Relaxed structures: HfN

Biaxial strain was applied to HfN in the (110) plane. Positive strain is tensile. The atoms and the rest of the lattice relaxed, so that the only stress is the imposed one.

HfN (Fm-3m), -1.2% biaxial strain in the (110) plane, relaxed in PBEsol (our DFT code):
{"group": "Immm", "cell": {"a": 3.145, "b": 3.211, "c": 4.447}, "sites": [["Hf", "2a", 0, 0, 0], ["N", "2c", 0, 0, 0.5]]}

HfN (Fm-3m), -1.2% biaxial strain in the (110) plane, relaxed in PBE (VASP):
{"group": "Immm", "cell": {"a": 3.168, "b": 3.235, "c": 4.48}, "sites": [["Hf", "2a", 0, 0, 0], ["N", "2c", 0, 0, 0.5]]}

HfN (Fm-3m), -1.2% biaxial strain in the (110) plane, relaxed in r2SCAN (our DFT code):
{"group": "Immm", "cell": {"a": 3.161, "b": 3.228, "c": 4.471}, "sites": [["Hf", "2a", 0, 0, 0], ["N", "2c", 0, 0, 0.5]]}

HfN (Fm-3m), +1.2% biaxial strain in the (110) plane, relaxed in PBEsol (our DFT code):
{"group": "Immm", "cell": {"a": 3.157, "b": 3.221, "c": 4.556}, "sites": [["Hf", "2a", 0, 0, 0], ["N", "2c", 0, 0, 0.5]]}

HfN (Fm-3m), +1.2% biaxial strain in the (110) plane, relaxed in PBE (VASP):
{"group": "Immm", "cell": {"a": 3.179, "b": 3.245, "c": 4.589}, "sites": [["Hf", "2a", 0, 0, 0], ["N", "2c", 0, 0, 0.5]]}

HfN (Fm-3m), +1.2% biaxial strain in the (110) plane, relaxed in r2SCAN (our DFT code):
{"group": "Immm", "cell": {"a": 3.173, "b": 3.238, "c": 4.58}, "sites": [["Hf", "2a", 0, 0, 0], ["N", "2c", 0, 0, 0.5]]}

HfN (Fm-3m), +2.4% biaxial strain in the (110) plane, relaxed in PBEsol (our DFT code):
{"group": "Immm", "cell": {"a": 3.13, "b": 3.259, "c": 4.61}, "sites": [["Hf", "2a", 0, 0, 0], ["N", "2c", 0, 0, 0.5]]}

HfN (Fm-3m), +2.4% biaxial strain in the (110) plane, relaxed in PBE (VASP):
{"group": "Immm", "cell": {"a": 3.153, "b": 3.283, "c": 4.643}, "sites": [["Hf", "2a", 0, 0, 0], ["N", "2c", 0, 0, 0.5]]}

HfN (Fm-3m), +2.4% biaxial strain in the (110) plane, relaxed in r2SCAN (our DFT code):
{"group": "Immm", "cell": {"a": 3.147, "b": 3.277, "c": 4.634}, "sites": [["Hf", "2a", 0, 0, 0], ["N", "2c", 0, 0, 0.5]]}

HfN (Fm-3m), +2.4% biaxial strain in the (110) plane, other dimensions held, relaxed in PBEsol (our DFT code):
{"group": "Immm", "cell": {"a": 3.183, "b": 3.259, "c": 4.61}, "sites": [["Hf", "2a", 0, 0, 0], ["N", "2c", 0, 0, 0.5]]}

HfN (Fm-3m), +2.4% biaxial strain in the (110) plane, other dimensions held, relaxed in PBE (VASP):
{"group": "Immm", "cell": {"a": 3.206, "b": 3.283, "c": 4.643}, "sites": [["Hf", "2a", 0, 0, 0], ["N", "2c", 0, 0, 0.5]]}

HfN (Fm-3m), +2.4% biaxial strain in the (110) plane, other dimensions held, relaxed in r2SCAN (our DFT code):
{"group": "Immm", "cell": {"a": 3.2, "b": 3.277, "c": 4.634}, "sites": [["Hf", "2a", 0, 0, 0], ["N", "2c", 0, 0, 0.5]]}
